Relaxed structures: BaRhAgAs2

Films of BaRhAgAs2 with (100) faces were cut to different thicknesses. Each has the bulk's composition, and bare surfaces. The in-plane lattice was held at the bulk's, and all atoms relaxed.

BaRhAgAs2 (I-4m2), relaxed in PBE (Quantum ESPRESSO):
{"group": "I-4m2", "cell": {"a": 4.424, "c": 11.704}, "sites": [["Ag", "2c", 0, 0.5, 0.25], ["As", "4e", 0, 0, 0.3635], ["Ba", "2a", 0, 0, 0], ["Rh", "2d", 0, 0.5, 0.75]]}

The (100) surface of BaRhAgAs2 (I-4m2), 4.4 Å film, relaxed in PBE (Quantum ESPRESSO):
10
Lattice="4.4242 0 0 0 11.704 0 0 0 15.2172" pbc="T T F"
As 2.212 2.235 5.291
Ag 0 3.336 5.84
As 2.212 9.051 6.729
Ba 0 0.096 6.839
Rh 2.212 2.837 7.629
Rh 0 8.689 7.588
Ba 2.212 5.948 8.378
As 0 3.199 8.488
Ag 2.212 9.188 9.378
As 0 8.087 9.926

The (100) surface of BaRhAgAs2 (I-4m2), 6.7 Å film, relaxed in PBE (Quantum ESPRESSO):
15
Lattice="4.4242 0 0 0 11.704 0 0 0 17.4344" pbc="T T F"
As 2.212 9.509 6.137
Ba 2.212 6.115 6.419
Ag 0 2.939 6.543
As 2.212 1.751 6.734
Rh 0 8.739 6.823
Ba 0 -0.001 8.717
Rh 2.212 3.173 8.717
As 0 4.431 8.717
As 0 7.223 8.717
Ag 2.212 8.995 8.717
Rh 0 8.739 10.611
As 2.212 1.751 10.7
Ag 0 2.939 10.891
Ba 2.212 6.115 11.016
As 2.212 9.509 11.298

The (100) surface of BaRhAgAs2 (I-4m2), 8.9 Å film, relaxed in PBE (Quantum ESPRESSO):
20
Lattice="4.4242 0 0 0 11.704 0 0 0 19.6516" pbc="T T F"
Ag 0 3.07 5.784
As 2.212 9.325 6.303
As 2.212 2.229 6.64
Ba 2.212 5.903 6.602
Rh 0 8.63 7.073
Ba 0 0.095 8.156
As 0 4.276 8.47
Rh 2.212 3.16 8.905
Ag 2.212 8.804 8.897
As 0 7.175 9.021
As 2.212 1.323 10.631
Rh 0 9.012 10.747
Ag 0 2.952 10.754
As 2.212 10.128 11.182
Ba 2.212 5.947 11.495
Rh 2.212 2.778 12.579
Ba 0 0.051 13.049
As 0 8.081 13.011
As 0 3.473 13.349
Ag 2.212 8.922 13.867
